Computed properties of Sc2In3YP6 (P3m1)

This crystal was modelled from Sc2In3AlN6 (P3m1; itself made from ScN by substitution) by replacing Al by Y, then replacing N by P.

We optimised the atoms and lattice with plane-wave r2SCAN in VASP, keeping the symmetry. We then ran the hybrid HSE06 (VASP) on the result. For comparison we relaxed it with PBEsol (VASP) and the machine-learned potential MACE-MPA-0.

Computing times, on virtual CPUs of a shared Intel Xeon server
Method | k-points | One run
r2SCAN (VASP) | 10×10×2 | not given
r2SCAN (GPAW) | 10×10×2 | 51 min on 8 CPUs
PBEsol (VASP) | 10×10×2 | not given
MGGAC (VASP) | 10×10×2 | not given
SCAN (VASP) | 10×10×2 | not given
HSE06 (VASP) | 10×10×2 | not given
MACE-MPA-0 | n/a | under 1 s on 1 CPU
One run is the wall time to compute the 12-atom cell from scratch, at fixed geometry with those k-points, plus any analysis of its bands, orbitals and charges, which differs between methods. HSE06 (VASP) takes its exact exchange from every second k-point along each axis.

The formation energy's elemental references include orthorhombic P. HSE06 tends to make a metal's bands too wide and its moments too large, so a GGA is often nearer to measurement. The density of states is a broadened average over interpolated bands, and can be 20% or more from the value at the Fermi level itself.

The crystal is trigonal (P3m1). Its primitive cell in fractional coordinates:
a, b, c = 3.888, 3.888, 18.843 Å; α, β, γ = 90°, 90°, 120°
P 0.6667 0.3333 0.0787
P 0 0 0.258
P 0.3333 0.6667 0.4238
P 0.6667 0.3333 0.5839
P 0 0 0.7435
P 0.3333 0.6667 0.9118
Y 0.3333 0.6667 0.1675
Sc 0 0 0.5045
Sc 0.3333 0.6667 0.6644
In 0 0 0.9966
In 0.6667 0.3333 0.3394
In 0.6667 0.3333 0.828

Property | r2SCAN | HSE06 | PBEsol | MACE-MPA-0
Formation energy (eV/atom) | −0.841 | n/a | −0.708 | −0.671
Volume per atom (Å³) | 20.56 | n/a | 19.99 | 20.78
Bulk modulus (GPa) | n/a | n/a | n/a | 86
Density of states within 0.4 eV of E_F (states/eV per atom) | 0.17 | 0.12 | 0.24 | n/a

It has no band gap in r2SCAN. It has none in HSE06 either.

At 0 K, MACE-MPA-0 finds no imaginary vibration in a supercell of 48 atoms.